Relaxed structures: Ga3N2P

Films of Ga3N2P with (100) faces were cut to different thicknesses. Each has the bulk's composition, and bare surfaces. Indices refer to the conventional cell of the ordered crystal (Imm2). The in-plane lattice was held at the bulk's, and all atoms relaxed.

Ga3N2P (Imm2), relaxed in HSE06:
{"group": "Imm2", "cell": {"a": 3.398, "b": 10.251, "c": 4.796}, "sites": [["Ga", "2a", 0, 0, 0.9379], ["Ga", "4d", 0, 0.3132, 0.0283], ["N", "4d", 0, 0.1723, 0.7509], ["P", "2b", 0, 0.5, 0.7536]]}

Ga3N2P (Imm2), relaxed in r2SCAN+D3(BJ):
{"group": "Imm2", "cell": {"a": 3.389, "b": 10.215, "c": 4.771}, "sites": [["Ga", "2a", 0, 0, 0.9391], ["Ga", "4d", 0, 0.3136, 0.0279], ["N", "4d", 0, 0.1722, 0.7507], ["P", "2b", 0, 0.5, 0.7535]]}

The (100) surface of Ga3N2P (Imm2), 5.1 Å film, relaxed in HSE06:
18
Lattice="4.7955 0 0 0 10.2516 0 0 0 16.3937" pbc="T T F"
P 3.615 0 6.065
N 3.484 3.382 6.586
N 3.484 6.87 6.586
Ga 2.434 1.849 6.744
Ga 2.847 5.126 6.678
Ga 2.434 8.403 6.744
Ga 0.054 0 8.197
N 1.093 1.7 8.197
Ga 4.62 3.217 8.197
P 1.077 5.126 8.197
Ga 4.62 7.034 8.197
N 1.093 8.552 8.197
Ga 2.434 1.849 9.65
Ga 2.847 5.126 9.716
Ga 2.434 8.403 9.65
N 3.484 3.382 9.808
N 3.484 6.87 9.808
P 3.615 0 10.329

The (100) surface of Ga3N2P (Imm2), 5.1 Å film, relaxed in PBEsol:
18
Lattice="4.7884 0 0 0 10.2379 0 0 0 16.3937" pbc="T T F"
P 3.622 0 6.058
N 3.489 3.373 6.567
N 3.489 6.865 6.567
Ga 2.43 1.84 6.748
Ga 2.848 5.119 6.689
Ga 2.43 8.398 6.748
Ga 0.03 0 8.197
N 1.08 1.694 8.197
Ga 4.605 3.21 8.197
P 1.067 5.119 8.197
Ga 4.605 7.028 8.197
N 1.08 8.544 8.197
Ga 2.43 1.84 9.646
Ga 2.43 8.398 9.646
Ga 2.848 5.119 9.705
N 3.489 3.373 9.827
N 3.489 6.865 9.827
P 3.622 0 10.335

The (100) surface of Ga3N2P (Imm2), 5.1 Å film, relaxed in r2SCAN:
18
Lattice="4.7892 0 0 0 10.2491 0 0 0 16.3937" pbc="T T F"
P 3.612 0 6.065
N 3.483 3.381 6.581
N 3.483 6.868 6.581
Ga 2.431 1.846 6.741
Ga 2.841 5.125 6.679
Ga 2.431 8.403 6.741
Ga 0.046 0 8.197
N 1.088 1.699 8.197
Ga 4.615 3.22 8.197
P 1.074 5.125 8.197
Ga 4.615 7.029 8.197
N 1.088 8.55 8.197
Ga 2.431 1.846 9.653
Ga 2.841 5.125 9.715
Ga 2.431 8.403 9.653
N 3.483 3.381 9.813
N 3.483 6.868 9.813
P 3.612 0 10.328

The (100) surface of Ga3N2P (Imm2), 5.1 Å film, relaxed in r2SCAN+D3(BJ):
18
Lattice="4.7712 0 0 0 10.2152 0 0 0 16.3937" pbc="T T F"
P 3.602 0 6.062
N 3.474 3.367 6.576
N 3.474 6.848 6.576
Ga 2.419 1.838 6.738
Ga 2.831 5.108 6.675
Ga 2.419 8.377 6.738
Ga 0.039 0 8.197
N 1.084 1.692 8.197
Ga 4.595 3.208 8.197
P 1.072 5.108 8.197
Ga 4.595 7.007 8.197
N 1.084 8.524 8.197
Ga 2.419 1.838 9.655
Ga 2.831 5.108 9.719
Ga 2.419 8.377 9.655
N 3.474 3.367 9.817
N 3.474 6.848 9.817
P 3.602 0 10.332

The (100) surface of Ga3N2P (Imm2), 6.8 Å film, relaxed in HSE06:
24
Lattice="4.7955 0 0 0 10.2516 0 0 0 18.0906" pbc="T T F"
P 3.585 0 5.952
N 3.5 3.396 6.673
N 3.5 6.856 6.673
Ga 2.48 1.845 6.798
Ga 2.844 5.126 6.79
Ga 2.48 8.407 6.798
Ga 0.159 0 7.951
N 1.116 1.729 8.157
Ga 4.636 3.226 8.205
Ga 4.636 7.025 8.205
N 1.116 8.523 8.157
P 1.118 5.126 8.273
P 3.515 0 9.817
Ga 2.239 1.899 9.886
N 3.514 3.397 9.933
N 3.514 6.854 9.933
Ga 2.239 8.352 9.886
Ga 2.557 5.126 10.14
Ga 0.446 0 11.301
Ga 0.082 3.281 11.292
Ga 0.082 6.97 11.292
N 1.103 1.73 11.418
N 1.103 8.522 11.418
P 1.187 5.126 12.138

The (100) surface of Ga3N2P (Imm2), 6.8 Å film, relaxed in PBEsol:
24
Lattice="4.7884 0 0 0 10.2379 0 0 0 18.0906" pbc="T T F"
P 3.593 0 5.962
N 3.507 3.388 6.65
N 3.507 6.85 6.65
Ga 2.479 1.837 6.81
Ga 2.841 5.119 6.791
Ga 2.479 8.401 6.81
Ga 0.147 0 7.966
N 1.108 1.725 8.166
Ga 4.624 3.223 8.203
Ga 4.624 7.015 8.203
N 1.108 8.513 8.166
P 1.109 5.119 8.261
P 3.503 0 9.83
Ga 2.229 1.896 9.888
N 3.502 3.394 9.925
N 3.502 6.844 9.925
Ga 2.229 8.342 9.888
Ga 2.541 5.119 10.125
Ga 0.447 0 11.3
Ga 0.084 3.282 11.28
Ga 0.084 6.955 11.28
N 1.113 1.731 11.44
N 1.113 8.507 11.44
P 1.199 5.119 12.129

The (100) surface of Ga3N2P (Imm2), 6.8 Å film, relaxed in r2SCAN:
24
Lattice="4.7892 0 0 0 10.2491 0 0 0 18.0906" pbc="T T F"
P 3.583 0 5.961
N 3.501 3.394 6.665
N 3.501 6.855 6.665
Ga 2.476 1.843 6.797
Ga 2.838 5.125 6.785
Ga 2.476 8.406 6.797
Ga 0.151 0 7.958
N 1.113 1.728 8.16
Ga 4.632 3.23 8.202
Ga 4.632 7.019 8.202
N 1.113 8.521 8.16
P 1.116 5.125 8.263
P 3.51 0 9.827
Ga 2.237 1.895 9.888
N 3.507 3.397 9.931
N 3.507 6.852 9.931
Ga 2.237 8.354 9.888
Ga 2.546 5.125 10.132
Ga 0.443 0 11.306
Ga 0.081 3.281 11.294
Ga 0.081 6.968 11.294
N 1.106 1.73 11.426
N 1.106 8.519 11.426
P 1.189 5.125 12.13

The (100) surface of Ga3N2P (Imm2), 6.8 Å film, relaxed in r2SCAN+D3(BJ):
24
Lattice="4.7712 0 0 0 10.2152 0 0 0 18.0906" pbc="T T F"
P 3.573 0 5.958
N 3.492 3.382 6.659
N 3.492 6.834 6.659
Ga 2.464 1.836 6.795
Ga 2.827 5.108 6.782
Ga 2.464 8.38 6.795
Ga 0.148 0 7.958
N 1.109 1.722 8.162
Ga 4.611 3.22 8.205
Ga 4.611 6.996 8.205
N 1.109 8.494 8.162
P 1.113 5.108 8.266
P 3.498 0 9.825
Ga 2.226 1.888 9.886
N 3.494 3.386 9.928
N 3.494 6.829 9.928
Ga 2.226 8.327 9.886
Ga 2.533 5.108 10.132
Ga 0.442 0 11.309
Ga 0.079 3.272 11.295
Ga 0.079 6.943 11.295
N 1.106 1.726 11.431
N 1.106 8.489 11.431
P 1.187 5.108 12.133

The (100) surface of Ga3N2P (Imm2), 8.5 Å film, relaxed in HSE06:
30
Lattice="4.7955 0 0 0 10.2516 0 0 0 19.7875" pbc="T T F"
P 3.593 0 5.991
N 3.523 3.38 6.668
Ga 2.893 5.126 6.711
N 3.523 6.871 6.668
Ga 2.49 1.845 6.829
Ga 2.49 8.407 6.829
Ga 0.148 0 8.007
P 1.117 5.126 8.135
N 1.126 1.715 8.21
Ga 4.643 3.213 8.234
Ga 4.643 7.039 8.234
N 1.126 8.537 8.21
P 3.573 0 9.894
Ga 2.199 1.865 9.894
N 3.535 3.339 9.894
Ga 2.653 5.126 9.894
N 3.535 6.912 9.894
Ga 2.199 8.386 9.894
N 1.126 1.715 11.577
Ga 4.643 3.213 11.553
Ga 4.643 7.039 11.553
N 1.126 8.537 11.577
P 1.117 5.126 11.653
Ga 0.148 0 11.781
Ga 2.49 1.845 12.959
Ga 2.49 8.407 12.959
N 3.523 3.38 13.119
Ga 2.893 5.126 13.077
N 3.523 6.871 13.119
P 3.593 0 13.797

The (100) surface of Ga3N2P (Imm2), 8.5 Å film, relaxed in PBEsol:
30
Lattice="4.7884 0 0 0 10.2379 0 0 0 19.7875" pbc="T T F"
P 3.599 0 5.987
N 3.532 3.373 6.652
Ga 2.891 5.119 6.727
N 3.532 6.865 6.652
Ga 2.492 1.836 6.838
Ga 2.492 8.401 6.838
Ga 0.134 0 8.007
P 1.109 5.119 8.139
N 1.119 1.71 8.213
Ga 4.632 3.207 8.237
Ga 4.632 7.031 8.237
N 1.119 8.528 8.213
P 3.566 0 9.894
Ga 2.191 1.857 9.894
N 3.523 3.333 9.894
Ga 2.646 5.119 9.894
N 3.523 6.905 9.894
Ga 2.191 8.381 9.894
N 1.119 1.71 11.575
Ga 4.632 3.207 11.551
P 1.109 5.119 11.648
Ga 4.632 7.031 11.551
N 1.119 8.528 11.575
Ga 0.134 0 11.78
Ga 2.492 1.836 12.95
Ga 2.492 8.401 12.95
N 3.532 3.373 13.135
Ga 2.891 5.119 13.061
N 3.532 6.865 13.135
P 3.599 0 13.801

The (100) surface of Ga3N2P (Imm2), 8.5 Å film, relaxed in r2SCAN:
30
Lattice="4.7892 0 0 0 10.2491 0 0 0 19.7875" pbc="T T F"
P 3.591 0 5.992
N 3.524 3.379 6.662
Ga 2.887 5.125 6.711
N 3.524 6.87 6.662
Ga 2.488 1.843 6.825
Ga 2.488 8.406 6.825
Ga 0.14 0 8.007
P 1.115 5.125 8.133
N 1.123 1.714 8.21
Ga 4.638 3.216 8.233
Ga 4.638 7.033 8.233
N 1.123 8.535 8.21
P 3.569 0 9.894
Ga 2.198 1.859 9.894
N 3.528 3.339 9.894
Ga 2.641 5.125 9.894
N 3.528 6.91 9.894
Ga 2.198 8.39 9.894
N 1.123 1.714 11.577
Ga 4.638 3.216 11.554
Ga 4.638 7.033 11.554
N 1.123 8.535 11.577
P 1.115 5.125 11.654
Ga 0.14 0 11.78
Ga 2.488 1.843 12.962
Ga 2.488 8.406 12.962
N 3.524 3.379 13.125
Ga 2.887 5.125 13.076
N 3.524 6.87 13.125
P 3.591 0 13.796

The (100) surface of Ga3N2P (Imm2), 8.5 Å film, relaxed in r2SCAN+D3(BJ):
30
Lattice="4.7712 0 0 0 10.2152 0 0 0 19.7875" pbc="T T F"
P 3.581 0 5.992
N 3.515 3.366 6.66
Ga 2.876 5.108 6.711
N 3.515 6.849 6.66
Ga 2.476 1.835 6.826
Ga 2.476 8.38 6.826
Ga 0.136 0 8.01
P 1.112 5.108 8.138
N 1.119 1.707 8.213
Ga 4.619 3.205 8.236
Ga 4.619 7.011 8.236
N 1.119 8.508 8.213
P 3.554 0 9.894
Ga 2.187 1.852 9.894
N 3.514 3.327 9.894
Ga 2.632 5.108 9.894
N 3.514 6.888 9.894
Ga 2.187 8.363 9.894
N 1.119 1.707 11.575
Ga 4.619 3.205 11.551
P 1.112 5.108 11.65
Ga 4.619 7.011 11.551
N 1.119 8.508 11.575
Ga 0.136 0 11.778
Ga 2.476 1.835 12.961
Ga 2.476 8.38 12.961
N 3.515 3.366 13.127
Ga 2.876 5.108 13.076
N 3.515 6.849 13.127
P 3.581 0 13.796

The (100) surface of Ga3N2P (Imm2), 10.2 Å film, relaxed in HSE06:
36
Lattice="4.7955 0 0 0 10.2516 0 0 0 21.4843" pbc="T T F"
P 3.587 0 5.954
N 3.534 3.38 6.701
Ga 2.905 5.126 6.732
N 3.534 6.872 6.701
Ga 2.502 1.841 6.835
Ga 2.502 8.41 6.835
Ga 0.162 0 7.959
P 1.126 5.126 8.143
N 1.138 1.714 8.213
N 1.138 8.537 8.213
Ga 4.661 3.211 8.255
Ga 4.661 7.041 8.255
P 3.561 0 9.816
Ga 2.21 1.887 9.917
N 3.539 3.355 9.928
Ga 2.647 5.126 9.912
N 3.539 6.897 9.928
Ga 2.21 8.364 9.917
Ga 0.25 0 11.572
N 1.141 1.771 11.556
Ga 4.608 3.239 11.567
Ga 4.608 7.013 11.567
N 1.141 8.48 11.556
P 1.163 5.126 11.669
Ga 2.263 1.915 13.229
Ga 2.263 8.337 13.229
P 3.523 0 13.342
N 3.535 3.412 13.271
N 3.535 6.84 13.271
Ga 2.56 5.126 13.525
Ga 0.104 3.284 14.649
Ga 0.104 6.967 14.649
Ga 0.507 0 14.752
N 1.136 1.746 14.783
N 1.136 8.506 14.783
P 1.19 5.126 15.53

The (100) surface of Ga3N2P (Imm2), 10.2 Å film, relaxed in PBEsol:
36
Lattice="4.7884 0 0 0 10.2379 0 0 0 21.4843" pbc="T T F"
P 3.596 0 5.958
N 3.543 3.371 6.686
Ga 2.906 5.119 6.742
N 3.543 6.867 6.686
Ga 2.504 1.832 6.848
Ga 2.504 8.406 6.848
Ga 0.149 0 7.97
P 1.117 5.119 8.135
N 1.132 1.708 8.222
N 1.132 8.53 8.222
Ga 4.652 3.205 8.257
Ga 4.652 7.033 8.257
P 3.553 0 9.83
Ga 2.202 1.88 9.921
N 3.528 3.349 9.923
Ga 2.638 5.119 9.9
N 3.528 6.889 9.923
Ga 2.202 8.358 9.921
Ga 0.244 0 11.585
N 1.134 1.77 11.561
Ga 4.597 3.239 11.563
Ga 4.597 6.999 11.563
N 1.134 8.468 11.561
P 1.159 5.119 11.654
Ga 2.258 1.914 13.227
Ga 2.258 8.324 13.227
P 3.511 0 13.349
N 3.526 3.411 13.263
N 3.526 6.827 13.263
Ga 2.543 5.119 13.514
Ga 0.11 3.287 14.637
Ga 0.11 6.951 14.637
Ga 0.512 0 14.742
N 1.149 1.748 14.799
N 1.149 8.49 14.799
P 1.202 5.119 15.526

The (100) surface of Ga3N2P (Imm2), 10.2 Å film, relaxed in r2SCAN:
36
Lattice="4.7892 0 0 0 10.2491 0 0 0 21.4843" pbc="T T F"
P 3.586 0 5.958
N 3.534 3.378 6.694
Ga 2.899 5.125 6.729
N 3.534 6.871 6.694
Ga 2.499 1.84 6.832
Ga 2.499 8.409 6.832
Ga 0.154 0 7.963
P 1.124 5.125 8.137
N 1.135 1.713 8.214
N 1.135 8.536 8.214
Ga 4.657 3.214 8.253
Ga 4.657 7.036 8.253
P 3.556 0 9.821
Ga 2.208 1.881 9.918
N 3.533 3.354 9.926
Ga 2.636 5.125 9.907
N 3.533 6.895 9.926
Ga 2.208 8.368 9.918
Ga 0.242 0 11.577
N 1.138 1.77 11.559
Ga 4.603 3.243 11.566
Ga 4.603 7.006 11.566
N 1.138 8.479 11.559
P 1.162 5.125 11.663
Ga 2.262 1.911 13.231
Ga 2.262 8.338 13.231
P 3.518 0 13.348
N 3.53 3.412 13.27
N 3.53 6.837 13.27
Ga 2.549 5.125 13.521
Ga 0.105 3.285 14.652
Ga 0.105 6.964 14.652
Ga 0.504 0 14.756
N 1.14 1.746 14.79
N 1.14 8.503 14.79
P 1.192 5.125 15.526

The (100) surface of Ga3N2P (Imm2), 10.2 Å film, relaxed in r2SCAN+D3(BJ):
36
Lattice="4.7712 0 0 0 10.2152 0 0 0 21.4843" pbc="T T F"
P 3.576 0 5.96
N 3.526 3.365 6.694
Ga 2.888 5.108 6.732
N 3.526 6.85 6.694
Ga 2.488 1.832 6.835
Ga 2.488 8.384 6.835
Ga 0.15 0 7.968
P 1.121 5.108 8.144
N 1.131 1.706 8.219
N 1.131 8.509 8.219
Ga 4.638 3.203 8.259
Ga 4.638 7.013 8.259
P 3.542 0 9.824
Ga 2.198 1.875 9.92
N 3.519 3.343 9.927
Ga 2.627 5.108 9.91
N 3.519 6.873 9.927
Ga 2.198 8.34 9.92
Ga 0.242 0 11.574
N 1.133 1.765 11.558
Ga 4.584 3.233 11.565
Ga 4.584 6.983 11.565
N 1.133 8.45 11.558
P 1.156 5.108 11.661
Ga 2.252 1.905 13.225
Ga 2.252 8.31 13.225
P 3.506 0 13.34
N 3.517 3.402 13.265
N 3.517 6.814 13.265
Ga 2.536 5.108 13.516
Ga 0.102 3.276 14.649
Ga 0.102 6.939 14.649
Ga 0.503 0 14.753
N 1.14 1.742 14.79
N 1.14 8.473 14.79
P 1.191 5.108 15.524
